BaCa2Bi2 (Cmc21)

BaCa2Bi2 was built from BaCa2As2 (Cmc21; itself made from Ba2CdAs2 by substitution) by replacing As by Bi.

Structure relaxed by PBEsol in the program VASP. Also run on that structure: the hybrid HSE06 (VASP). Relaxed separately: the machine-learned potential MACE-MPA-0.

Computing times, on virtual CPUs of a shared server
Method | k-points | One run
PBEsol (VASP) | 5×4×5 | 3.7 min on 4 CPUs
HSE06 (VASP) | 3×2×3 | 8.6 min on 6 CPUs
MACE-MPA-0 | n/a | under 1 s on 1 CPU
One run is the wall time to compute the 10-atom cell from scratch, at fixed geometry with those k-points, plus any analysis of its bands, orbitals and charges, which differs between methods.

The HSE06 k-mesh misses a band edge, which was reached by a step of 0.08 eV along the PBEsol bands. Spin-orbit coupling is left out of the properties listed below, though the crystal holds Bi.

Orthorhombic, Cmc21 (No. 36), with a = 5.221 Å, b = 19.386 Å, c = 7.170 Å
Ca 4a (0, 0.0958, 0.988), 4a (0, 0.5112, 0.269)
Bi 4a (0, 0.0667, 0.526), 4a (0, 0.6707, 0.042)
Ba 4a (0, 0.3044, 0.042)

At 0 K, MACE-MPA-0 finds no imaginary vibration in a supercell of 40 atoms.

Method | Band gap (eV) | Formation energy (eV/atom) | Volume per atom (Å³) | Bulk modulus (GPa)
PBEsol | 0.00 | −0.935 | 36.29 | n/a
HSE06 | 0.26 | n/a | n/a | n/a
MACE-MPA-0 | n/a | −0.911 | 38.28 | 28

It has no band gap in PBEsol.